Crystal record: BaMgC2N4 (R-3m)

This crystal was modelled from MgCN2 (R-3m) by making a 1 + 1 superlattice of Mg and Zn (0001) planes, then replacing Zn by Ba.

Structure relaxed by PBEsol in the program VASP. Also run on that structure: G0W0@r2SCAN (VASP). Relaxed separately: the machine-learned potential PET-OMat-S.

Computing times, on virtual CPUs of a shared Intel Xeon server
Method | k-points | One run
PBEsol (VASP) | 8×8×8 | 2.2 min on 1 CPU
r2SCAN (VASP) | 8×8×8 | 4.1 min on 2 CPUs
mBEEF (VASP) | 8×8×8 | 4.2 min on 2 CPUs
DD-r2SCANH (VASP) | 5×5×5 | 5.3 min on 16 CPUs
HSE06 (VASP) | 4×4×4 | 5.3 min on 6 CPUs
G0W0@r2SCAN (VASP) | 4×4×4 | 12 min on 16 CPUs
evGW0@r2SCAN (VASP) | 4×4×4 | 18 min on 16 CPUs
PET-OMat-S | n/a | under 1 s on 1 CPU
One run is the wall time to compute the 8-atom cell from scratch, at fixed geometry with those k-points, plus any analysis of its bands, orbitals and charges, which differs between methods. One run of DD-r2SCANH (VASP) leaves out the run for its permittivity. Semilocal runs correct the energies, forces and stresses of HSE06 (VASP) for a coarse k-mesh, and a single run's time leaves them out.

A machine-learned potential finds that this structure, once disturbed, distorts and gains at least 78 meV per atom. The G0W0@r2SCAN gap is rough, as its basis and k-mesh aren't fully converged. The formation energy's elemental references include diamond-cubic C.

The crystal is trigonal (R-3m). Its primitive cell in extended XYZ format, in Å:
8
Lattice="1.8443 -3.1944 0 -3.6886 0 0 0 -2.1296 -10.2062" pbc="T T T"
C -1.844 -3.194 -7.37
C 0 -2.13 -2.836
N -1.844 -3.194 -8.603
N 0 -2.13 -4.076
N -1.844 -3.194 -6.13
N 0 -2.13 -1.604
Ba 0 0 0
Mg -1.844 -1.065 -5.103

Property | Method and value
Band gap (eV) | PBEsol gives 2.34, G0W0@r2SCAN gives 4.18
Formation energy (eV/atom) | PBEsol gives −0.619, PET-OMat-S gives −0.625
Volume per atom (Å³) | PBEsol gives 15.03, PET-OMat-S gives 15.92
Mean static permittivity | PBEsol gives 15.7
Harmonic-mean electron mass (m_e) | PBEsol gives 0.729
Mean electronic permittivity | PBEsol gives 3.73

In PBEsol the gap is indirect; the valence edge is mainly N p; the conduction edge is mainly Ba d. The self-consistent evGW0@r2SCAN in the program VASP gives a band gap of 4.32 eV.

At 0 K, PBEsol finds almost no stiffness against one strain.